Computed properties of Hf3WO8 (P1)

This crystal was built from HfO2 (P21/c) by replacing 25% of the Hf by W in an ordered pattern.

We optimised the atoms and lattice with plane-wave PBE. For comparison we relaxed it with the machine-learned potential SevenNet-0.

Computing times, on virtual CPUs of a shared Intel Xeon (Granite Rapids) server
Method | k-points | One run
PBE | 6×6×6 | 2.8 min on 2 CPUs
SevenNet-0 | n/a | under 1 s on 1 CPU
One run is the wall time to compute the 12-atom cell from scratch, at fixed geometry with those k-points, plus any analysis of its bands, orbitals and charges, which differs between methods.

The density of states is a broadened average over interpolated bands, and can be 20% or more from the value at the Fermi level itself.

The crystal is triclinic (P1). Its primitive cell in extended XYZ format, in Å:
12
Lattice="5.1102 -0.0404 -0.0559 -0.0406 5.1638 0.0023 -0.9356 0.0096 5.2473" pbc="T T T"
O 1.241 3.823 5.116
O 2.327 1.241 2.695
O 2.807 1.315 0.038
O 1.812 3.865 2.486
O 0.029 1.731 1.88
O 4.544 4.279 0.762
O 4.216 3.421 3.409
O -0.434 0.914 4.434
W 0.752 2.354 3.678
Hf 2.904 4.873 4.109
Hf 3.386 2.765 1.498
Hf 1.221 0.215 1.059

At 0 K, SevenNet-0 finds no imaginary vibration at the zone centre.

Method | Formation energy (eV/atom) | Volume per atom (Å³) | Bulk modulus (GPa) | Density of states within 0.4 eV of E_F (states/eV per atom)
PBE | −2.917 | 11.52 | n/a | 0.41
SevenNet-0 | n/a | 11.69 | 155 | n/a

It has no band gap in PBE, and the states at the Fermi level are mainly W d.